Relaxed structures: In2GaAlO6

In In2GaAlO6, one Al atom in 4 was replaced by Si, Zn or Pb. All runs used one cell of 40 atoms, in which the atoms and the lattice relaxed.

Pb substituting for Al in In2GaAlO6 (P-6m2), 1 in 4, spin-polarized, relaxed in PBEsol (VASP):
{"group": "P-6m2", "cell": {"a": 6.683, "c": 12.131}, "sites": [["Al", "3k", 0.0003, 0.5001, 0.5], ["Ga", "1c", "1/3", "2/3", 0], ["Ga", "3j", 0.3356, 0.1678, 0], ["In", "2i", "2/3", "1/3", 0.2522], ["In", "6n", 0.1689, 0.3378, 0.2462], ["O", "1e", "2/3", "1/3", 0], ["O", "1f", "2/3", "1/3", 0.5], ["O", "2g", 0, 0, 0.3211], ["O", "2h", "1/3", "2/3", 0.1621], ["O", "3j", 0.1674, 0.3349, 0], ["O", "3k", 0.1879, 0.3758, 0.5], ["O", "6n", 0.3367, 0.1683, 0.1616], ["O", "6n", 0.5015, 0.0029, 0.3403], ["Pb", "1b", 0, 0, 0.5]]}
